Relaxed structures: MgGeN2

The amount of C in MgGeN2 was varied, by putting it in place of one N atom (site 2 of 2) in cells of 32 and 16 atoms. In each cell the atoms and the lattice relaxed.

C substituting for N (site 2 of 2) in MgGeN2 (Pna21), 6.25% C, spin-polarized, relaxed in LDA (VASP):
32
Lattice="-5.4526 0.0185 -5.1769 5.4529 -0.0224 -5.1773 0.0248 -6.592 -5.1797" pbc="T T T"
N 0.382 -5.897 -13.633
Mg -0.432 -4.112 -12.968
N -3.262 -5.642 -10.897
N -0.523 -4.252 -10.885
N 2.207 -5.663 -10.818
Ge -2.318 -4.115 -10.365
Mg 0.446 -2.486 -10.354
Ge 0.417 -5.761 -10.316
Ge 3.142 -4.125 -10.322
N 0.358 -5.895 -8.462
C -2.404 -3.987 -8.475
N 3.07 -4.009 -8.468
N 0.53 -2.362 -8.266
N -2.171 -0.917 -8.246
Mg 2.297 -5.785 -7.793
Ge 2.327 -2.483 -7.755
Mg -3.142 -5.842 -7.702
Mg -0.39 -4.152 -7.699
Ge -3.136 -2.428 -7.698
Ge -0.394 -0.834 -7.719
N 2.403 -2.595 -5.914
N -0.317 -0.709 -5.866
N 5.109 -0.721 -5.865
N -3.059 -2.56 -5.836
N -0.514 -4.237 -5.631
Mg 0.484 -2.473 -5.158
Mg -2.266 -0.787 -5.179
Mg 3.181 -0.841 -5.155
Ge 0.432 -5.77 -5.137
N 0.538 -2.326 -3.07
N -2.18 -0.948 -3.103
Ge -0.412 -0.821 -2.545

C substituting for N (site 2 of 2) in MgGeN2 (Pna21), 12.5% C, spin-polarized, relaxed in LDA (VASP):
16
Lattice="-0.0025 0.004 5.221 5.4516 -0.0444 -0.0026 -0.0533 6.606 0.0052" pbc="T T T"
Ge 0.395 0.828 0.046
Mg 0.419 4.128 0.025
Mg 3.129 5.771 0.023
N 0.361 0.693 1.909
C 3.016 2.589 1.881
N 0.469 4.269 2.121
N 3.229 5.643 2.106
Mg 2.287 0.729 2.653
Mg 5.037 2.403 2.653
Ge 2.261 4.138 2.658
Ge 4.995 5.74 2.667
N 2.344 4.021 4.508
N 5.062 5.864 4.527
N 2.162 0.923 4.706
N 4.906 2.313 4.723
Ge 3.096 2.472 5.209
